Relaxed structures: Fe3Sn2

Hydrostatic pressure was applied to Fe3Sn2. The atoms and the lattice relaxed at each pressure.

Fe3Sn2 (R-3m), at 1.5 GPa, spin-polarized, relaxed in PBEsol (VASP):
{"group": "R-3m", "cell": {"a": 5.23, "c": 19.328}, "sites": [["Fe", "18h", 0.0126, 0.5063, 0.1138], ["Sn", "6c", 0, 0, 0.1038], ["Sn", "6c", 0, 0, 0.331]]}

Fe3Sn2 (R-3m), at 3 GPa, spin-polarized, relaxed in PBEsol (VASP):
{"group": "R-3m", "cell": {"a": 5.212, "c": 19.219}, "sites": [["Fe", "18h", 0.0112, 0.5056, 0.114], ["Sn", "6c", 0, 0, 0.1026], ["Sn", "6c", 0, 0, 0.3313]]}

Fe3Sn2 (R-3m), at 4.5 GPa, spin-polarized, relaxed in PBEsol (VASP):
{"group": "R-3m", "cell": {"a": 5.196, "c": 19.112}, "sites": [["Fe", "18h", 0.0099, 0.505, 0.1141], ["Sn", "6c", 0, 0, 0.1014], ["Sn", "6c", 0, 0, 0.3316]]}

Fe3Sn2 (R-3m), at 6 GPa, spin-polarized, relaxed in PBEsol (VASP):
{"group": "R-3m", "cell": {"a": 5.18, "c": 19.007}, "sites": [["Fe", "18h", 0.0087, 0.5043, 0.1143], ["Sn", "6c", 0, 0, 0.1002], ["Sn", "6c", 0, 0, 0.3318]]}
